ScAg3Zn8 (P3m1)

This crystal was derived from ScZn2 (P63/mmc) by replacing 75% of the Sc by Ag in an ordered pattern.

We optimised the atoms and lattice with plane-wave r2SCAN in our DFT code, keeping the symmetry. For comparison we relaxed it with the hybrid HSE06 (our DFT code), PBEsol (our DFT code) and the machine-learned potential PET-OMat-S.

Computing times, on virtual CPUs of a shared Intel Xeon server
Method | k-points | One run
r2SCAN (our DFT code) | 7×7×4 | 2.9 min on 1 CPU
PBEsol (our DFT code) | 7×7×4 | 86 s on 1 CPU
r2SCAN+SOC (our DFT code) | 7×7×4 | 4.5 min on 2 CPUs
r2SCAN-L (VASP) | 7×7×4 | not given
HSE06 (our DFT code) | 7×7×4 | 2.6 min on 8 CPUs
HSE03 (our DFT code) | 7×7×4 | 2.2 min on 8 CPUs
PET-OMat-S | n/a | under 1 s on 1 CPU
One run is the wall time to compute the 12-atom cell from scratch, at fixed geometry with those k-points, plus any analysis of its bands, orbitals and charges, which differs between methods.

HSE06 tends to make a metal's bands too wide and its moments too large, so a GGA is often nearer to measurement. The density of states is a broadened average over interpolated bands, and can be 20% or more from the value at the Fermi level itself.

The crystal is trigonal (P3m1). Its primitive cell in POSCAR format:
ScAg3Zn8
1.0
5.0441 0 0
-2.522 4.3683 0
0 0 8.3983
Ag Sc Zn
3 1 8
Direct
0.3333 0.6667 0.0592
0.6667 0.3333 0.5742
0.3333 0.6667 0.4391
0.6667 0.3333 0.9387
0 0 0.9999
0 0 0.4972
0.83 0.6599 0.2517
0.169 0.338 0.7455
0.169 0.831 0.7455
0.83 0.17 0.2517
0.3401 0.17 0.2517
0.662 0.831 0.7455

At 0 K, PET-OMat-S finds no imaginary vibration in a supercell of 48 atoms.

Property | r2SCAN | HSE06 | PBEsol | PET-OMat-S
Formation energy (eV/atom) | −0.134 | −0.127 | −0.138 | −0.135
Volume per atom (Å³) | 15.42 | 16.05 | 15.08 | 16.08
Bulk modulus (GPa) | n/a | n/a | n/a | 79
Density of states within 0.4 eV of E_F (states/eV per atom) | 0.34 | 0.29 | 0.36 | n/a

It has no band gap in r2SCAN, and the states at the Fermi level are mainly Zn p and Sc d. It has none in HSE06 or HSE03 either.